Relaxed structures: Ge5Si

In Ge5Si, one Si atom in 4 (site 2 of 2) was replaced by Ga, As or In. All runs used one cell of 24 atoms, in which the atoms and the lattice relaxed.

Ga substituting for Si (site 2 of 2) in Ge5Si (R3), 1 in 4, relaxed in PBE (GPAW):
24
Lattice="-6.9649 0 0 -3.4824 -6.0318 0 0 4.0212 13.3603" pbc="T T T"
Ge -4.628 -4.017 0.44
Ge -8.137 -2 0.44
Ge -4.647 -0.015 0.44
Ge -4.634 -3.986 2.935
Ge -8.16 -2.02 2.935
Ge -4.618 -0.025 2.935
Si -3.482 -2.011 3.73
Ge -6.965 0 3.728
Ga -6.965 -4.021 3.77
Ge -3.482 -2.011 6.192
Ge -6.965 0 6.233
Ge -6.965 -4.021 6.253
Ge -8.132 -2.01 7.121
Ge -4.641 -0.006 7.121
Ge -1.157 2.016 7.121
Ge -8.155 -1.961 9.619
Ge -4.671 -0.05 9.619
Ge -1.104 2.011 9.619
Ge -3.482 2.011 10.417
Si -3.482 -2.011 10.462
Si -6.965 0 10.471
Ge -3.482 -2.011 12.9
Ge -6.965 0 12.921
Ge -3.482 2.011 12.901

As substituting for Si (site 2 of 2) in Ge5Si (R3), 1 in 4, relaxed in PBE (GPAW):
24
Lattice="-7.0336 0 0 -3.5168 -6.0913 0 0 4.0609 13.238" pbc="T T T"
Ge -4.693 -4.059 0.381
Ge -8.205 -2.035 0.381
Ge -4.686 0.003 0.381
Ge -4.626 -4.029 2.885
Ge -8.265 -1.992 2.885
Ge -4.693 -0.07 2.885
As -7.034 -4.061 3.726
Si -3.517 -2.03 3.732
Ge -7.034 0 3.75
Ge -3.517 -2.03 6.171
Ge -7.034 0 6.234
Ge -7.034 -4.061 6.281
Ge -8.225 -2.014 7.041
Ge -4.693 -0.025 7.041
Ge -1.149 2.039 7.041
Ge -8.234 -1.994 9.553
Ge -4.706 -0.042 9.553
Ge -1.127 2.037 9.553
Si -3.517 -2.03 10.343
Si -7.034 0 10.322
Ge -3.517 2.03 10.321
Ge -3.517 -2.03 12.795
Ge -7.034 0 12.777
Ge -3.517 2.03 12.82

In substituting for Si (site 2 of 2) in Ge5Si (R3), 1 in 4, relaxed in PBE (GPAW):
24
Lattice="-7.0051 0 0 -3.5026 -6.0666 0 0 4.0444 13.4372" pbc="T T T"
Ge -4.633 -4.036 0.415
Ge -8.198 -1.994 0.415
Ge -4.682 -0.036 0.415
Ge -4.549 -4.008 2.906
Ge -8.264 -1.936 2.906
Ge -4.699 -0.123 2.906
In -7.005 -4.044 3.788
Si -3.503 -2.022 3.761
Ge -7.005 0 3.755
Ge -3.503 -2.022 6.239
Ge -7.005 0 6.273
Ge -7.005 -4.044 6.404
Ge -8.185 -2.006 7.185
Ge -4.678 -0.019 7.185
Ge -1.147 2.024 7.185
Ge -8.205 -1.958 9.688
Ge -4.71 -0.06 9.688
Ge -1.096 2.018 9.688
Ge -3.503 2.022 10.449
Si -3.503 -2.022 10.521
Si -7.005 0 10.563
Ge -3.503 2.022 12.936
Ge -3.503 -2.022 12.954
Ge -7.005 0 13.025
